Relaxed structures: GeC

In GeC, one C atom in 16 was replaced by B or N. All runs used one cell of 32 atoms, in which the atoms and the lattice relaxed.

B substituting for C in GeC (Fm-3m), 1 in 16, relaxed in r2SCAN (VASP):
{"group": "Im-3m", "cell": {"a": 8.726}, "sites": [["B", "2a", 0, 0, 0], ["C", "6b", 0, 0, 0.5], ["C", "24h", 0, 0.2521, 0.2521], ["Ge", "8c", 0.25, 0.25, 0.25], ["Ge", "12d", 0, 0.25, 0.5], ["Ge", "12e", 0, 0, 0.2554]]}

B substituting for C in GeC (Fm-3m), 1 in 16, relaxed in PBEsol (GPAW):
{"group": "Im-3m", "cell": {"a": 8.714}, "sites": [["B", "2a", 0, 0, 0], ["C", "6b", 0, 0, 0.5], ["C", "24h", 0, 0.2518, 0.2518], ["Ge", "8c", 0.25, 0.25, 0.25], ["Ge", "12d", 0, 0.25, 0.5], ["Ge", "12e", 0, 0, 0.2551]]}

N substituting for C in GeC (Fm-3m), 1 in 16, relaxed in r2SCAN (VASP):
{"group": "Im-3m", "cell": {"a": 8.675}, "sites": [["C", "6b", 0, 0, 0.5], ["C", "24h", 0, 0.2476, 0.2476], ["Ge", "8c", 0.25, 0.25, 0.25], ["Ge", "12d", 0, 0.25, 0.5], ["Ge", "12e", 0, 0, 0.2516], ["N", "2a", 0, 0, 0]]}

N substituting for C in GeC (Fm-3m), 1 in 16, relaxed in PBEsol (GPAW):
{"group": "Im-3m", "cell": {"a": 8.67}, "sites": [["C", "6b", 0, 0, 0.5], ["C", "24h", 0, 0.2478, 0.2478], ["Ge", "8c", 0.25, 0.25, 0.25], ["Ge", "12d", 0, 0.25, 0.5], ["Ge", "12e", 0, 0, 0.2513], ["N", "2a", 0, 0, 0]]}
